Relaxed structures: WReO6

A uniaxial stress strained WReO6 along [001]. Positive strain is tensile. The atoms and the rest of the lattice relaxed, so that the only stress is the imposed one.

WReO6 (P4/mmm), +1% uniaxial strain along [001], relaxed in PBEsol (VASP):
{"group": "P4/mmm", "cell": {"a": 5.353, "c": 3.823}, "sites": [["O", "1b", 0, 0, 0.5], ["O", "1d", 0.5, 0.5, 0.5], ["O", "4j", 0.252, 0.252, 0], ["Re", "1c", 0.5, 0.5, 0], ["W", "1a", 0, 0, 0]]}

WReO6 (P4/mmm), +2% uniaxial strain along [001], relaxed in PBEsol (VASP):
{"group": "P4/mmm", "cell": {"a": 5.35, "c": 3.861}, "sites": [["O", "1b", 0, 0, 0.5], ["O", "1d", 0.5, 0.5, 0.5], ["O", "4j", 0.252, 0.252, 0], ["Re", "1c", 0.5, 0.5, 0], ["W", "1a", 0, 0, 0]]}

WReO6 (P4/mmm), +3% uniaxial strain along [001], relaxed in PBEsol (VASP) (doubtful):
{"group": "P4/mmm", "cell": {"a": 5.346, "c": 3.899}, "sites": [["O", "1b", 0, 0, 0.5], ["O", "1d", 0.5, 0.5, 0.5], ["O", "4j", 0.252, 0.252, 0], ["Re", "1c", 0.5, 0.5, 0], ["W", "1a", 0, 0, 0]]}

WReO6 (P4/mmm), +3% uniaxial strain along [001], other dimensions held, relaxed in PBEsol (VASP):
{"group": "P4/mmm", "cell": {"a": 5.358, "c": 3.899}, "sites": [["O", "1b", 0, 0, 0.5], ["O", "1d", 0.5, 0.5, 0.5], ["O", "4j", 0.252, 0.252, 0], ["Re", "1c", 0.5, 0.5, 0], ["W", "1a", 0, 0, 0]]}
